Relaxed structures: GaAl2N3

In GaAl2N3, one N atom in 18 (next to 2 Al and 2 Ga) was replaced by C or S. All runs used one cell of 36 atoms, in which the atoms and the lattice relaxed.

C substituting for N (next to 2 Al and 2 Ga) in GaAl2N3 (Cmc21), 1 in 18, spin-polarized, relaxed in PBEsol (VASP):
36
Lattice="-5.4468 0 5.0952 2.722 -4.6969 5.0937 2.722 4.6969 5.0937" pbc="T T T"
Al 0.864 -1.602 2.503
Ga -1.812 0 2.543
Al 0.864 1.602 2.503
Al 1.809 -3.112 5.087
Al -0.894 -1.576 5.089
Ga -3.636 0 5.096
Ga 1.807 0 5.1
Al -0.894 1.576 5.089
Al 1.809 3.112 5.087
N -1.76 0 5.642
N 0.878 -1.61 5.755
N 0.878 1.61 5.755
Al -1.821 -3.114 7.642
Al 0.9 -1.569 7.644
Ga -1.786 0 7.61
Ga 3.636 0 7.64
Al 0.9 1.569 7.644
Al -1.821 3.114 7.642
C -3.625 0 8.248
N 1.779 0 8.229
N 1.825 -3.09 8.276
N -0.87 -1.606 8.282
N -0.87 1.606 8.282
N 1.825 3.09 8.276
Al -0.901 -1.566 10.184
Ga 1.802 0 10.194
Al -0.901 1.566 10.184
N -1.849 -3.084 10.797
N 0.884 -1.606 10.828
N -1.763 0 10.798
N 3.67 0 10.762
N 0.884 1.606 10.828
N -1.849 3.084 10.797
N 1.767 0 13.312
N -0.891 -1.607 13.371
N -0.891 1.607 13.371

S substituting for N (next to 2 Al and 2 Ga) in GaAl2N3 (Cmc21), 1 in 18, relaxed in PBEsol (VASP):
36
Lattice="-5.496 0 5.1441 2.7517 -4.7667 5.148 2.7517 4.7667 5.148" pbc="T T T"
Al 0.779 -1.849 2.462
Al 0.779 1.849 2.462
Ga -1.826 0 2.56
Al 1.823 -3.172 5.132
Al -0.906 -1.614 5.129
Ga -3.677 0 5.131
Al -0.906 1.614 5.129
Al 1.823 3.172 5.132
Ga 1.83 0 5.482
N -1.757 0 5.673
N 0.876 -1.661 5.825
N 0.876 1.661 5.825
Ga -1.518 0 7.602
Al -1.831 -3.177 7.71
Al 0.9 -1.614 7.742
Ga 3.696 0 7.742
Al 0.9 1.614 7.742
Al -1.831 3.177 7.71
S -3.671 0 8.327
N 1.778 0 8.294
N 1.835 -3.126 8.366
N -0.874 -1.66 8.37
N -0.874 1.66 8.37
N 1.835 3.126 8.366
Al -0.896 -1.59 10.277
Ga 1.82 0 10.303
Al -0.896 1.59 10.277
N -1.872 -3.106 10.89
N 0.893 -1.639 10.94
N -1.743 0 10.903
N 3.717 0 10.874
N 0.893 1.639 10.94
N -1.872 3.106 10.89
N 1.794 0 13.434
N -0.879 -1.596 13.513
N -0.879 1.596 13.513
